Relaxed structures: Li3TaO4

In Li3TaO4, every Ta atom was replaced by V or Nb. Each began in the structure of Li3TaO4, and the atoms and the lattice relaxed within its symmetry.

Li3TaO4 (C2/m), relaxed in HSE06 (our DFT code):
{"group": "C2/m", "cell": {"a": 9.875, "b": 3.044, "c": 5.117, "beta": 103.06}, "sites": [["Li", "2a", 0, 0, 0], ["Li", "4i", 0.2469, 0, 0.7943], ["O", "4i", 0.1104, 0, 0.3927], ["O", "4i", 0.1201, 0.5, 0.8551], ["Ta", "2d", 0, 0.5, 0.5]]}

Li3TaO4 (C2/m), relaxed in LDA (GPAW):
{"group": "C2/m", "cell": {"a": 9.668, "b": 3.006, "c": 5.066, "beta": 101.95}, "sites": [["Li", "2a", 0, 0, 0], ["Li", "4i", 0.2498, 0, 0.7904], ["O", "4i", 0.1135, 0, 0.3905], ["O", "4i", 0.1194, 0.5, 0.855], ["Ta", "2d", 0, 0.5, 0.5]]}

Li3TaO4 (C2/m), relaxed in HISS (our DFT code):
{"group": "C2/m", "cell": {"a": 9.82, "b": 3.036, "c": 5.103, "beta": 102.85}, "sites": [["Li", "2a", 0, 0, 0], ["Li", "4i", 0.2481, 0, 0.7952], ["O", "4i", 0.1103, 0, 0.3924], ["O", "4i", 0.1198, 0.5, 0.8539], ["Ta", "2d", 0, 0.5, 0.5]]}

Li3TaO4 (C2/m), relaxed in WC (SIESTA):
{"group": "C2/m", "cell": {"a": 9.824, "b": 3.034, "c": 5.133, "beta": 102.25}, "sites": [["Li", "2a", 0, 0, 0], ["Li", "4i", 0.2495, 0.5, 0.2122], ["O", "4i", 0.1131, 0, 0.3916], ["O", "4i", 0.1189, 0.5, 0.854], ["Ta", "2d", 0, 0.5, 0.5]]}

Li3VO4 (C2/m), unstable to distortion according to a learned potential, relaxed in HSE06 (our DFT code):
{"group": "C2/m", "cell": {"a": 9.599, "b": 2.856, "c": 4.925, "beta": 103.3}, "sites": [["Li", "2a", 0, 0, 0], ["Li", "4i", 0.2497, 0.5, 0.2311], ["O", "4i", 0.1095, 0, 0.3922], ["O", "4i", 0.1155, 0.5, 0.8399], ["V", "2d", 0, 0.5, 0.5]]}

Li3VO4 (C2/m), unstable to distortion according to a learned potential, relaxed in LDA (GPAW):
{"group": "C2/m", "cell": {"a": 9.457, "b": 2.829, "c": 4.898, "beta": 102.52}, "sites": [["Li", "2a", 0, 0, 0], ["Li", "4i", 0.2471, 0.5, 0.2308], ["O", "4i", 0.1119, 0, 0.3913], ["O", "4i", 0.1156, 0.5, 0.8422], ["V", "2d", 0, 0.5, 0.5]]}

Li3VO4 (C2/m), unstable to distortion according to a learned potential, relaxed in HISS (our DFT code):
{"group": "C2/m", "cell": {"a": 9.557, "b": 2.846, "c": 4.905, "beta": 103.31}, "sites": [["Li", "2a", 0, 0, 0], ["Li", "4i", 0.2487, 0.5, 0.231], ["O", "4i", 0.1093, 0, 0.3926], ["O", "4i", 0.115, 0.5, 0.8384], ["V", "2d", 0, 0.5, 0.5]]}

Li3VO4 (C2/m), unstable to distortion according to a learned potential, relaxed in WC (SIESTA):
{"group": "C2/m", "cell": {"a": 9.594, "b": 2.861, "c": 4.958, "beta": 102.61}, "sites": [["Li", "2a", 0, 0, 0], ["Li", "4i", 0.2474, 0.5, 0.2327], ["O", "4i", 0.1116, 0, 0.3913], ["O", "4i", 0.1154, 0.5, 0.8419], ["V", "2d", 0, 0.5, 0.5]]}

Li3NbO4 (C2/m), unstable to distortion according to a learned potential, relaxed in HSE06 (our DFT code):
{"group": "C2/m", "cell": {"a": 9.853, "b": 3.042, "c": 5.09, "beta": 103.12}, "sites": [["Li", "2a", 0, 0, 0], ["Li", "4i", 0.2473, 0, 0.7894], ["Nb", "2d", 0, 0.5, 0.5], ["O", "4i", 0.1107, 0, 0.3923], ["O", "4i", 0.1198, 0.5, 0.8544]]}

Li3NbO4 (C2/m), unstable to distortion according to a learned potential, relaxed in LDA (GPAW):
{"group": "C2/m", "cell": {"a": 9.641, "b": 3.003, "c": 5.04, "beta": 101.99}, "sites": [["Li", "2a", 0, 0, 0], ["Li", "4i", 0.2498, 0.5, 0.2138], ["Nb", "2d", 0, 0.5, 0.5], ["O", "4i", 0.1134, 0, 0.3901], ["O", "4i", 0.1191, 0.5, 0.8539]]}

Li3NbO4 (C2/m), unstable to distortion according to a learned potential, relaxed in HISS (our DFT code):
{"group": "C2/m", "cell": {"a": 9.801, "b": 3.035, "c": 5.077, "beta": 102.95}, "sites": [["Li", "2a", 0, 0, 0], ["Li", "4i", 0.2484, 0, 0.7903], ["Nb", "2d", 0, 0.5, 0.5], ["O", "4i", 0.1105, 0, 0.3922], ["O", "4i", 0.1195, 0.5, 0.8532]]}

Li3NbO4 (C2/m), unstable to distortion according to a learned potential, relaxed in WC (SIESTA):
{"group": "C2/m", "cell": {"a": 9.82, "b": 3.041, "c": 5.118, "beta": 102.24}, "sites": [["Li", "2a", 0, 0, 0], ["Li", "4i", 0.2493, 0.5, 0.2162], ["Nb", "2d", 0, 0.5, 0.5], ["O", "4i", 0.1136, 0, 0.3904], ["O", "4i", 0.119, 0.5, 0.8543]]}

Li3VO4 (C2/m), held on the lattice of Li3TaO4, relaxed in HSE06 (our DFT code):
{"group": "C2/m", "cell": {"a": 9.877, "b": 3.044, "c": 5.117, "beta": 103.08}, "sites": [["Li", "2a", 0, 0, 0], ["Li", "4i", 0.239, 0, 0.7572], ["O", "4i", 0.1041, 0, 0.3946], ["O", "4i", 0.1134, 0.5, 0.8252], ["V", "2d", 0, 0.5, 0.5]]}

Li3VO4 (C2/m), held on the lattice of Li3TaO4, relaxed in PBEsol (VASP):
{"group": "C2/m", "cell": {"a": 9.8, "b": 3.034, "c": 5.112, "beta": 102.32}, "sites": [["Li", "2a", 0, 0, 0], ["Li", "4i", 0.2432, 0, 0.7601], ["O", "4i", 0.1065, 0, 0.3937], ["O", "4i", 0.1138, 0.5, 0.8298], ["V", "2d", 0, 0.5, 0.5]]}

Li3VO4 (C2/m), held on the lattice of Li3TaO4, relaxed in r2SCAN (our DFT code):
{"group": "C2/m", "cell": {"a": 9.821, "b": 3.041, "c": 5.113, "beta": 102.51}, "sites": [["Li", "2a", 0, 0, 0], ["Li", "4i", 0.2424, 0, 0.7603], ["O", "4i", 0.1061, 0, 0.3937], ["O", "4i", 0.1138, 0.5, 0.829], ["V", "2d", 0, 0.5, 0.5]]}

Li3VO4 (C2/m), held on the lattice of Li3TaO4, relaxed in LDA (GPAW):
{"group": "C2/m", "cell": {"a": 9.669, "b": 3.006, "c": 5.066, "beta": 101.95}, "sites": [["Li", "2a", 0, 0, 0], ["Li", "4i", 0.2454, 0, 0.7608], ["O", "4i", 0.1073, 0, 0.3933], ["O", "4i", 0.1133, 0.5, 0.8293], ["V", "2d", 0, 0.5, 0.5]]}

Li3VO4 (C2/m), held on the lattice of Li3TaO4, relaxed in HISS (our DFT code):
{"group": "C2/m", "cell": {"a": 9.819, "b": 3.036, "c": 5.103, "beta": 102.85}, "sites": [["Li", "2a", 0, 0, 0], ["Li", "4i", 0.2405, 0, 0.7565], ["O", "4i", 0.1041, 0, 0.3946], ["O", "4i", 0.1126, 0.5, 0.8226], ["V", "2d", 0, 0.5, 0.5]]}

Li3VO4 (C2/m), held on the lattice of Li3TaO4, relaxed in WC (SIESTA):
{"group": "C2/m", "cell": {"a": 9.825, "b": 3.034, "c": 5.133, "beta": 102.24}, "sites": [["Li", "2a", 0, 0, 0], ["Li", "4i", 0.2464, 0, 0.759], ["O", "4i", 0.1069, 0, 0.3935], ["O", "4i", 0.1132, 0.5, 0.8288], ["V", "2d", 0, 0.5, 0.5]]}
